Relaxed structures: PdSe2

The amount of Te in PdSe2 was varied, by putting it in place of one Se atom in cells of 48, 24 and 12 atoms. In each cell the atoms and the lattice relaxed.

PdSe2 (P21/c), relaxed in r2SCAN+rVV10 (our DFT code):
{"group": "P2_1/c", "cell": {"a": 4.176, "b": 5.723, "c": 5.881, "beta": 110.67}, "sites": [["Pd", "2a", 0, 0, 0], ["Se", "4e", 0.191, 0.1098, 0.6659]]}

PdSe2 (P21/c), relaxed in SCAN+rVV10 (VASP):
{"group": "P2_1/c", "cell": {"a": 4.234, "b": 5.694, "c": 5.851, "beta": 109.71}, "sites": [["Pd", "2a", 0, 0, 0], ["Se", "4e", 0.187, 0.1104, 0.6644]]}

Te substituting for Se in PdSe2 (P21/c), 3.12% Te, relaxed in r2SCAN+rVV10 (our DFT code):
48
Lattice="-6.2517 5.7364 5.5474 -6.2473 -5.7404 5.5563 10.5089 -0.0079 5.4425" pbc="T T T"
Se -1.555 -0.673 1.761
Te -0.453 0.6 3.7
Se 3.649 0.623 3.656
Se 1.701 -2.255 4.615
Se -2.526 -2.238 4.617
Se -2.497 3.507 4.607
Pd 2.157 -0.009 5.513
Pd 6.328 -0.008 5.473
Pd -2.092 -0.018 5.58
Se -5.824 -3.497 6.432
Se -1.616 -3.499 6.441
Se 2.597 2.228 6.43
Se -1.623 2.232 6.452
Se -5.804 2.251 6.457
Se 4.839 -0.63 7.318
Se -3.598 -0.655 7.415
Se -7.76 -0.578 7.378
Se 0.662 -0.649 7.355
Se -3.522 5.1 7.384
Pd 5.276 -2.872 8.22
Pd 5.309 2.859 8.224
Pd -3.084 -2.882 8.309
Pd 1.111 -2.882 8.271
Pd -7.274 -2.815 8.291
Pd -7.314 2.86 8.291
Pd -3.095 2.859 8.299
Pd 1.099 2.86 8.263
Se 5.755 0.625 9.143
Se 1.558 -5.118 9.18
Se -6.836 0.644 9.22
Se -2.649 0.617 9.207
Se 1.546 0.625 9.177
Se -0.379 -2.255 10.111
Se 3.795 -2.22 10.062
Se -0.39 3.496 10.103
Se 3.81 3.482 10.051
Se -4.55 -2.247 10.163
Pd 0.06 -0.015 11.015
Pd 4.256 0.014 10.981
Pd -8.305 0 11.079
Pd -4.106 -0.013 11.072
Se 0.541 -3.509 11.933
Se 0.502 2.221 11.922
Se -3.649 2.217 11.983
Se -1.408 -0.651 12.867
Se -5.6 -0.645 12.906
Se -0.516 0.63 14.684
Pd -2.028 -0.01 16.494

Te substituting for Se in PdSe2 (P21/c), 3.12% Te, relaxed in rVV10 (our DFT code):
48
Lattice="-6.5437 5.893 5.7526 -6.5369 -5.8962 5.7634 10.5107 -0.0114 5.0961" pbc="T T T"
Se -1.639 -0.709 1.751
Se 3.594 0.646 3.586
Te -0.598 0.628 3.763
Se 1.58 -2.308 4.511
Se -2.721 -2.297 4.649
Se -2.703 3.612 4.637
Pd 6.256 -0.012 5.265
Pd 2.019 -0.008 5.448
Pd -2.317 -0.019 5.643
Se 2.432 2.287 6.395
Se -1.851 -3.602 6.546
Se -1.869 2.285 6.55
Se -6.138 -3.6 6.674
Se -6.111 2.305 6.702
Se 4.68 -0.658 7.109
Se 0.437 -0.674 7.291
Se -3.899 -0.682 7.481
Se -3.837 5.235 7.451
Se -8.134 -0.598 7.584
Pd 5.096 -2.953 8.046
Pd 5.131 2.932 8.053
Pd 0.858 -2.962 8.236
Pd 0.846 2.938 8.226
Pd -3.402 -2.96 8.413
Pd -3.428 2.937 8.397
Pd -7.686 -2.89 8.525
Pd -7.708 2.934 8.533
Se 5.555 0.645 9.006
Se 1.28 -5.252 9.175
Se 1.272 0.651 9.179
Se -2.998 0.644 9.343
Se -7.253 0.666 9.502
Se 3.533 -2.276 9.889
Se 3.546 3.579 9.878
Se -0.717 -2.311 10.076
Se -0.732 3.593 10.063
Se -4.961 -2.301 10.26
Pd 3.97 0.012 10.843
Pd -0.301 -0.019 11.015
Pd -4.545 -0.013 11.205
Pd -8.817 0 11.355
Se 0.16 -3.616 11.97
Se 0.115 2.272 11.954
Se -4.11 2.269 12.153
Se -1.854 -0.68 12.867
Se -6.126 -0.671 13.035
Se -1.007 0.652 14.752
Pd -2.605 -0.013 16.558

Te substituting for Se in PdSe2 (P21/c), 3.12% Te, relaxed in SCAN+rVV10 (VASP):
48
Lattice="-6.2417 5.7083 5.4837 -6.2322 -5.7066 5.4924 10.6861 -0.0122 5.6032" pbc="T T T"
Se -1.523 -0.669 1.76
Te -0.419 0.615 3.697
Se 3.72 0.615 3.71
Se -2.47 -2.217 4.613
Se -2.457 3.483 4.602
Se 1.792 -2.248 4.668
Pd -2.016 -0.016 5.573
Pd 2.25 -0.018 5.565
Pd 6.466 -0.008 5.581
Se -5.804 -3.47 6.364
Se -1.555 -3.489 6.429
Se -5.792 2.239 6.387
Se -1.554 2.22 6.444
Se 2.684 2.208 6.482
Se -7.739 -0.571 7.304
Se -3.508 -0.659 7.412
Se 0.779 -0.655 7.404
Se 4.993 -0.625 7.419
Se -3.445 5.06 7.378
Pd -7.246 -2.802 8.216
Pd -7.275 2.85 8.223
Pd -2.996 -2.873 8.302
Pd 1.244 -2.866 8.327
Pd 5.434 -2.855 8.309
Pd -3.002 2.837 8.297
Pd 1.195 2.848 8.303
Pd 5.482 2.844 8.327
Se -6.8 0.644 9.144
Se 1.694 -5.09 9.227
Se -2.554 0.61 9.202
Se 1.663 0.634 9.216
Se 5.925 0.621 9.242
Se -0.262 3.488 10.145
Se 3.998 3.473 10.148
Se -4.444 -2.234 10.152
Se -0.235 -2.242 10.157
Se 3.978 -2.205 10.153
Pd -8.245 -0.002 11.004
Pd 0.197 -0.01 11.048
Pd -3.993 -0.017 11.065
Pd 4.431 0.018 11.069
Se 0.704 -3.492 11.974
Se -3.535 2.202 11.971
Se 0.651 2.21 11.951
Se -1.239 -0.651 12.905
Se -5.479 -0.632 12.89
Se -0.335 0.639 14.71
Pd -1.815 -0.002 16.528

Te substituting for Se in PdSe2 (P21/c), 6.25% Te, relaxed in r2SCAN+rVV10 (our DFT code):
24
Lattice="-2.0709 5.7429 5.5307 -2.0582 -5.7546 5.5485 8.4109 -0.0084 -0.0494" pbc="T T T"
Pd 4.219 -0.021 0.009
Se 6.872 -0.671 1.706
Se 2.738 -0.652 1.862
Pd 3.17 -2.897 2.775
Pd 3.193 2.853 2.776
Te -0.426 0.607 3.695
Se 3.64 0.613 3.688
Se 5.918 3.497 4.535
Se 1.709 -2.281 4.643
Se 5.881 -2.217 4.553
Se 1.703 3.495 4.618
Pd 2.138 -0.029 5.54
Pd 6.332 0.004 5.517
Se -1.63 -3.495 6.409
Se 2.571 2.211 6.449
Se 2.609 -3.54 6.471
Se -1.624 2.258 6.451
Se 4.797 -0.601 7.335
Se 0.656 -0.676 7.399
Pd 5.267 2.863 8.216
Pd -3.075 -2.826 8.276
Se 1.545 0.61 9.217
Se -2.666 0.651 9.197
Pd 4.255 -0.005 10.972

Te substituting for Se in PdSe2 (P21/c), 6.25% Te, relaxed in rVV10 (our DFT code):
24
Lattice="-2.3162 5.9088 5.593 -2.3087 -5.9246 5.6125 8.5455 -0.0051 -0.3763" pbc="T T T"
Pd 4.276 -0.014 -0.143
Se 6.914 -0.712 1.353
Se 2.69 -0.667 1.7
Pd 3.095 -2.971 2.649
Pd 3.149 2.945 2.663
Se 3.553 0.642 3.599
Te -0.586 0.625 3.749
Se 5.807 -2.279 4.244
Se 5.842 3.606 4.224
Se 1.553 -2.332 4.522
Se 1.551 3.612 4.483
Pd 6.22 0.002 5.241
Pd 1.964 -0.024 5.458
Se 2.395 -3.65 6.42
Se 2.35 2.278 6.397
Se -1.904 -3.616 6.5
Se -1.897 2.307 6.542
Se 4.606 -0.631 7.058
Se 0.386 -0.704 7.311
Pd 5.098 -2.923 7.982
Pd 5.033 2.936 7.97
Se 1.201 0.649 9.194
Se -3.056 0.67 9.326
Pd 3.897 -0.011 10.758

Te substituting for Se in PdSe2 (P21/c), 6.25% Te, relaxed in SCAN+rVV10 (VASP):
24
Lattice="-2.0205 5.7118 5.5215 -2.0057 -5.7205 5.5371 8.4942 -0.0096 0.0598" pbc="T T T"
Pd 4.252 -0.027 0.063
Se 6.981 -0.662 1.815
Se 2.798 -0.661 1.915
Pd 3.239 -2.889 2.825
Pd 3.256 2.828 2.823
Te -0.39 0.622 3.693
Se 3.708 0.604 3.735
Se 6.045 3.484 4.636
Se 1.789 -2.27 4.685
Se 6.017 -2.191 4.655
Se 1.79 3.47 4.668
Pd -2.013 0.024 5.554
Pd 2.221 -0.032 5.58
Se -1.572 -3.474 6.398
Se -1.564 2.255 6.439
Se 2.702 -3.527 6.51
Se 2.672 2.188 6.494
Se 0.767 -0.679 7.44
Se 4.955 -0.593 7.428
Pd -2.999 -2.809 8.262
Pd 5.434 2.859 8.313
Se -2.582 0.657 9.176
Se 1.668 0.602 9.256
Pd 4.444 0.002 11.059

Te substituting for Se in PdSe2 (P21/c), 12.5% Te, relaxed in r2SCAN+rVV10 (our DFT code):
12
Lattice="2.094 0.0131 -5.5603 4.232 -5.7806 -0.0201 -4.2217 -5.7784 0.0556" pbc="T T T"
Pd 6.266 -5.792 -5.559
Pd 2.13 -5.744 -5.536
Se 2.496 -9.309 -4.619
Se 2.552 -3.504 -4.617
Se 4.721 -6.492 -3.765
Se 0.622 -6.353 -3.685
Pd 1.048 -8.606 -2.77
Pd 1.044 -2.907 -2.771
Te -2.634 -5.163 -1.783
Se 1.534 -5.124 -1.837
Se -0.41 -8.001 -0.897
Se -0.422 -2.267 -0.91

Te substituting for Se in PdSe2 (P21/c), 12.5% Te, relaxed in rVV10 (our DFT code):
12
Lattice="2.4728 0.0152 -5.6346 4.2436 -6.0256 -0.3027 -4.2217 -6.0133 0.3456" pbc="T T T"
Pd 6.667 -6.038 -5.922
Pd 2.507 -5.98 -5.599
Se 2.803 -9.711 -4.644
Se 2.873 -3.659 -4.636
Se 5.009 -6.793 -4.147
Se 0.882 -6.633 -3.746
Pd 1.226 -8.962 -2.809
Pd 1.25 -3.029 -2.804
Se 1.658 -5.318 -1.817
Te -2.528 -5.342 -1.493
Se -0.336 -2.342 -0.958
Se -0.338 -8.326 -0.935

Te substituting for Se in PdSe2 (P21/c), 12.5% Te, relaxed in SCAN+rVV10 (VASP):
12
Lattice="2.022 0.01 -5.5572 4.2716 -5.7504 0.0465 -4.247 -5.7383 -0.0118" pbc="T T T"
Pd 6.264 -5.756 -5.476
Se 2.466 -9.248 -4.609
Se 2.473 -3.496 -4.629
Se 4.724 -6.448 -3.685
Se 0.577 -6.335 -3.687
Pd 1.043 -8.564 -2.755
Pd 0.997 -2.89 -2.78
Se 1.492 -5.091 -1.851
Te -2.671 -5.122 -1.838
Se -0.412 -7.968 -0.893
Se -0.428 -2.233 -0.909
Pd 0.013 -5.725 0.005
